Computed properties of Sc2AsPO8 (Amm2)

Sc2AsPO8 was modelled from AlPO4 (Cmcm) by replacing Al by Sc, then replacing 50% of the P by As in an ordered pattern.

Method
r2SCAN: meta-GGA DFT (VASP), gave the structure
HSE06: hybrid DFT (VASP), at the r2SCAN geometry
PBEsol: plane-wave DFT (VASP), relaxed for itself

Computing times, on virtual CPUs of a shared Intel Xeon server
Method | k-points | One run
r2SCAN (VASP) | 6×6×4 | 5.2 min on 1 CPU
PBEsol (VASP) | 6×6×4 | 2.6 min on 1 CPU
revTPSS (VASP) | 6×6×4 | 8.1 min on 1 CPU
HSE06 (VASP) | 4×4×2 | 5 min on 16 CPUs
DD-RSH-CAM (VASP) | 4×4×2 | 8.7 min on 16 CPUs
HSE06+BSE (VASP) | 5×5×3 | 9.1 min on 16 CPUs
One run is the wall time to compute the 12-atom cell from scratch, at fixed geometry with those k-points, plus any analysis of its bands, orbitals and charges, which differs between methods. One run of DD-RSH-CAM (VASP) leaves out the run for its permittivity. The time of a method with +BSE in its name includes its semilocal bands and screening, but not the run whose gap it borrows.

The formation energy's elemental references include orthorhombic P.

Structure
The crystal is orthorhombic (Amm2). Its primitive cell in POSCAR format:
Sc2AsPO8
1.0
2.715 -4.0536 0
2.715 4.0536 0
0 0 6.7016
O Sc As P
8 2 1 1
Direct
0.7545 0.2455 0.5379
0.2506 0.7494 0.4377
0.2506 0.7494 0.0623
0.7545 0.2455 0.9621
0.7816 0.7328 0.75
0.2306 0.2975 0.25
0.7025 0.7694 0.25
0.2672 0.2184 0.75
0.0028 0.9972 0.4953
0.0028 0.9972 0.0047
0.6473 0.3527 0.75
0.3549 0.6451 0.25

Stability
At 0 K, PBEsol finds no imaginary vibration at the zone centre. Its r2SCAN energy of mixing from ScPO4 and ScAsO4 in the Cmcm structure is +7 meV/atom.

Properties
Property | r2SCAN | HSE06 | PBEsol
Band gap (eV) | 3.82 | 5.24 | 3.16
Formation energy (eV/atom) | −2.801 | n/a | −2.620
Volume per atom (Å³) | 12.29 | n/a | 12.26
Mean static permittivity | n/a | n/a | 12.7
Bulk modulus (GPa) | 93 | n/a | 88

In r2SCAN the gap is indirect; the valence edge is mainly O p; the conduction edge is mainly Sc d. The hybrid DD-RSH-CAM in the program VASP disagrees on the band gap, giving 7.40 eV. Excitons were added by the Bethe-Salpeter equation (HSE06+BSE, in VASP), on PBEsol bands moved rigidly to the gap of HSE06. In tests, such excitons' binding energies lay up to 35% above those of published calculations. The ions are held still. In a polar crystal their screening weakens the real binding, at times severalfold if it is well under 1 eV. The equation's k-mesh and limited bands can put its refractive index 5% off, or 10% near the absorption edge. HSE06's gap is often 1 to 3 eV too narrow in a wide-gap crystal, and about 1 eV in a thin film, which puts the excitons too low by as much, and an index up to 15% too high. In HSE06+BSE, the lowest direct exciton's binding energy is 0.86 eV and the mean refractive index at 589 nm is 1.93. The binding energy counts from the smallest direct gap, and that exciton is dark or weak.